Relaxed structures: NiZn2Al6

In NiZn2Al6, every Ni atom was replaced by Cu, Rh or Au. Each began in the structure of NiZn2Al6, and the atoms and the lattice relaxed within its symmetry.

NiZn2Al6 (P-62m), relaxed in r2SCAN (our DFT code):
{"group": "P-62m", "cell": {"a": 6.965, "c": 3.192}, "sites": [["Al", "3f", 0, 0.6312, 0], ["Al", "3g", 0, 0.2651, 0.5], ["Ni", "1a", 0, 0, 0], ["Zn", "2d", "1/3", "2/3", 0.5]]}

NiZn2Al6 (P-62m), relaxed in PBEsol (our DFT code):
{"group": "P-62m", "cell": {"a": 6.955, "c": 3.217}, "sites": [["Al", "3f", 0, 0.6299, 0], ["Al", "3g", 0, 0.2637, 0.5], ["Ni", "1a", 0, 0, 0], ["Zn", "2d", "1/3", "2/3", 0.5]]}

NiZn2Al6 (P-62m), relaxed in LDA (GPAW):
{"group": "P-62m", "cell": {"a": 6.849, "c": 3.233}, "sites": [["Al", "3f", 0, 0.6291, 0], ["Al", "3g", 0, 0.2623, 0.5], ["Ni", "1a", 0, 0, 0], ["Zn", "2d", "1/3", "2/3", 0.5]]}

NiZn2Al6 (P-62m), relaxed in r2SCAN+rVV10 (our DFT code):
{"group": "P-62m", "cell": {"a": 6.953, "c": 3.182}, "sites": [["Al", "3f", 0, 0.6308, 0], ["Al", "3g", 0, 0.2654, 0.5], ["Ni", "1a", 0, 0, 0], ["Zn", "2d", "1/3", "2/3", 0.5]]}

NiZn2Al6 (P-62m), relaxed in OFR2 (VASP):
{"group": "P-62m", "cell": {"a": 6.936, "c": 3.201}, "sites": [["Al", "3f", 0, 0.6309, 0], ["Al", "3g", 0, 0.2649, 0.5], ["Ni", "1a", 0, 0, 0], ["Zn", "2d", "1/3", "2/3", 0.5]]}

NiZn2Al6 (P-62m), relaxed in HISS (our DFT code):
{"group": "P-62m", "cell": {"a": 6.973, "c": 3.226}, "sites": [["Al", "3f", 0, 0.6338, 0], ["Al", "3g", 0, 0.2621, 0.5], ["Ni", "1a", 0, 0, 0], ["Zn", "2d", "1/3", "2/3", 0.5]]}

NiZn2Al6 (P-62m), relaxed in HSE06 (our DFT code):
{"group": "P-62m", "cell": {"a": 6.993, "c": 3.255}, "sites": [["Al", "3f", 0, 0.6337, 0], ["Al", "3g", 0, 0.261, 0.5], ["Ni", "1a", 0, 0, 0], ["Zn", "2d", "1/3", "2/3", 0.5]]}

CuZn2Al6 (P-62m), relaxed in PBEsol (our DFT code):
{"group": "P-62m", "cell": {"a": 7.16, "c": 3.088}, "sites": [["Al", "3f", 0, 0.6282, 0], ["Al", "3g", 0, 0.2773, 0.5], ["Cu", "1a", 0, 0, 0], ["Zn", "2d", "1/3", "2/3", 0.5]]}

CuZn2Al6 (P-62m), relaxed in r2SCAN+rVV10 (our DFT code):
{"group": "P-62m", "cell": {"a": 7.185, "c": 3.016}, "sites": [["Al", "3f", 0, 0.6304, 0], ["Al", "3g", 0, 0.2804, 0.5], ["Cu", "1a", 0, 0, 0], ["Zn", "2d", "1/3", "2/3", 0.5]]}

CuZn2Al6 (P-62m), relaxed in HISS (our DFT code):
{"group": "P-62m", "cell": {"a": 7.231, "c": 3.07}, "sites": [["Al", "3f", 0, 0.6322, 0], ["Al", "3g", 0, 0.2794, 0.5], ["Cu", "1a", 0, 0, 0], ["Zn", "2d", "1/3", "2/3", 0.5]]}

CuZn2Al6 (P-62m), relaxed in HSE06 (our DFT code):
{"group": "P-62m", "cell": {"a": 7.245, "c": 3.104}, "sites": [["Al", "3f", 0, 0.6318, 0], ["Al", "3g", 0, 0.2784, 0.5], ["Cu", "1a", 0, 0, 0], ["Zn", "2d", "1/3", "2/3", 0.5]]}

RhZn2Al6 (P-62m), relaxed in PBEsol (our DFT code):
{"group": "P-62m", "cell": {"a": 7.091, "c": 3.165}, "sites": [["Al", "3f", 0, 0.6288, 0], ["Al", "3g", 0, 0.2803, 0.5], ["Rh", "1a", 0, 0, 0], ["Zn", "2d", "1/3", "2/3", 0.5]]}

RhZn2Al6 (P-62m), relaxed in LDA (GPAW):
{"group": "P-62m", "cell": {"a": 7.016, "c": 3.161}, "sites": [["Al", "3f", 0, 0.6275, 0], ["Al", "3g", 0, 0.2801, 0.5], ["Rh", "1a", 0, 0, 0], ["Zn", "2d", "1/3", "2/3", 0.5]]}

RhZn2Al6 (P-62m), relaxed in r2SCAN+rVV10 (our DFT code):
{"group": "P-62m", "cell": {"a": 7.11, "c": 3.108}, "sites": [["Al", "3f", 0, 0.6304, 0], ["Al", "3g", 0, 0.2837, 0.5], ["Rh", "1a", 0, 0, 0], ["Zn", "2d", "1/3", "2/3", 0.5]]}

RhZn2Al6 (P-62m), relaxed in HISS (our DFT code):
{"group": "P-62m", "cell": {"a": 7.136, "c": 3.13}, "sites": [["Al", "3f", 0, 0.6328, 0], ["Al", "3g", 0, 0.28, 0.5], ["Rh", "1a", 0, 0, 0], ["Zn", "2d", "1/3", "2/3", 0.5]]}

RhZn2Al6 (P-62m), relaxed in HSE06 (our DFT code):
{"group": "P-62m", "cell": {"a": 7.155, "c": 3.157}, "sites": [["Al", "3f", 0, 0.6325, 0], ["Al", "3g", 0, 0.2789, 0.5], ["Rh", "1a", 0, 0, 0], ["Zn", "2d", "1/3", "2/3", 0.5]]}

AuZn2Al6 (P-62m), relaxed in PBEsol (our DFT code):
{"group": "P-62m", "cell": {"a": 6.995, "c": 3.478}, "sites": [["Al", "3f", 0, 0.6163, 0], ["Al", "3g", 0, 0.2821, 0.5], ["Au", "1a", 0, 0, 0], ["Zn", "2d", "1/3", "2/3", 0.5]]}

AuZn2Al6 (P-62m), relaxed in LDA (GPAW):
{"group": "P-62m", "cell": {"a": 6.897, "c": 3.492}, "sites": [["Al", "3f", 0, 0.6144, 0], ["Al", "3g", 0, 0.2812, 0.5], ["Au", "1a", 0, 0, 0], ["Zn", "2d", "1/3", "2/3", 0.5]]}

AuZn2Al6 (P-62m), relaxed in r2SCAN+rVV10 (our DFT code):
{"group": "P-62m", "cell": {"a": 7.003, "c": 3.437}, "sites": [["Al", "3f", 0, 0.6186, 0], ["Al", "3g", 0, 0.285, 0.5], ["Au", "1a", 0, 0, 0], ["Zn", "2d", "1/3", "2/3", 0.5]]}

AuZn2Al6 (P-62m), relaxed in OFR2 (VASP):
{"group": "P-62m", "cell": {"a": 6.962, "c": 3.488}, "sites": [["Al", "3f", 0, 0.6173, 0], ["Al", "3g", 0, 0.2827, 0.5], ["Au", "1a", 0, 0, 0], ["Zn", "2d", "1/3", "2/3", 0.5]]}

AuZn2Al6 (P-62m), relaxed in HISS (our DFT code):
{"group": "P-62m", "cell": {"a": 7.017, "c": 3.491}, "sites": [["Al", "3f", 0, 0.6207, 0], ["Al", "3g", 0, 0.2822, 0.5], ["Au", "1a", 0, 0, 0], ["Zn", "2d", "1/3", "2/3", 0.5]]}

AuZn2Al6 (P-62m), relaxed in HSE06 (our DFT code):
{"group": "P-62m", "cell": {"a": 7.048, "c": 3.504}, "sites": [["Al", "3f", 0, 0.6202, 0], ["Al", "3g", 0, 0.2813, 0.5], ["Au", "1a", 0, 0, 0], ["Zn", "2d", "1/3", "2/3", 0.5]]}

AuZn2Al6 (P-62m), held on the lattice of NiZn2Al6, relaxed in r2SCAN (our DFT code):
{"group": "P-62m", "cell": {"a": 6.965, "c": 3.192}, "sites": [["Al", "3f", 0, 0.6206, 0], ["Al", "3g", 0, 0.2918, 0.5], ["Au", "1a", 0, 0, 0], ["Zn", "2d", "1/3", "2/3", 0.5]]}

AuZn2Al6 (P-62m), held on the lattice of NiZn2Al6, relaxed in PBEsol (our DFT code):
{"group": "P-62m", "cell": {"a": 6.955, "c": 3.217}, "sites": [["Al", "3f", 0, 0.6191, 0], ["Al", "3g", 0, 0.2901, 0.5], ["Au", "1a", 0, 0, 0], ["Zn", "2d", "1/3", "2/3", 0.5]]}

AuZn2Al6 (P-62m), held on the lattice of NiZn2Al6, relaxed in LDA (GPAW):
{"group": "P-62m", "cell": {"a": 6.849, "c": 3.233}, "sites": [["Al", "3f", 0, 0.617, 0], ["Al", "3g", 0, 0.2897, 0.5], ["Au", "1a", 0, 0, 0], ["Zn", "2d", "1/3", "2/3", 0.5]]}

AuZn2Al6 (P-62m), held on the lattice of NiZn2Al6, relaxed in r2SCAN+rVV10 (our DFT code):
{"group": "P-62m", "cell": {"a": 6.953, "c": 3.182}, "sites": [["Al", "3f", 0, 0.6205, 0], ["Al", "3g", 0, 0.2919, 0.5], ["Au", "1a", 0, 0, 0], ["Zn", "2d", "1/3", "2/3", 0.5]]}

AuZn2Al6 (P-62m), held on the lattice of NiZn2Al6, relaxed in HISS (our DFT code):
{"group": "P-62m", "cell": {"a": 6.972, "c": 3.227}, "sites": [["Al", "3f", 0, 0.6219, 0], ["Al", "3g", 0, 0.2897, 0.5], ["Au", "1a", 0, 0, 0], ["Zn", "2d", "1/3", "2/3", 0.5]]}

AuZn2Al6 (P-62m), held on the lattice of NiZn2Al6, relaxed in HSE06 (our DFT code):
{"group": "P-62m", "cell": {"a": 6.995, "c": 3.255}, "sites": [["Al", "3f", 0, 0.6213, 0], ["Al", "3g", 0, 0.2888, 0.5], ["Au", "1a", 0, 0, 0], ["Zn", "2d", "1/3", "2/3", 0.5]]}
